Relaxed structures: Ti2Si2MoC5

Biaxial strain was applied to Ti2Si2MoC5 in the (10-10) plane. Positive strain is tensile. Indices refer to the conventional cell of the ordered crystal (R3m). The atoms and the rest of the lattice relaxed, so that the only stress is the imposed one.

Ti2Si2MoC5 (R3m), -0.5% biaxial strain in the (10-10) plane, relaxed in PBE (Quantum ESPRESSO):
{"group": "Cm", "cell": {"a": 5.543, "b": 3.172, "c": 13.733, "beta": 97.7}, "sites": [["C", "2a", 0.0063, 0, 0.0078], ["C", "2a", 0.0962, 0.5, 0.7962], ["C", "2a", 0.1914, 0, 0.5838], ["C", "2a", 0.2989, 0.5, 0.4012], ["C", "2a", 0.4062, 0, 0.2178], ["Mo", "2a", 0.2457, 0, 0.7377], ["Si", "2a", 0.3447, 0.5, 0.5404], ["Si", "2a", 0.4509, 0, 0.3555], ["Ti", "2a", 0.0542, 0, 0.1577], ["Ti", "2a", 0.1556, 0.5, 0.952]]}
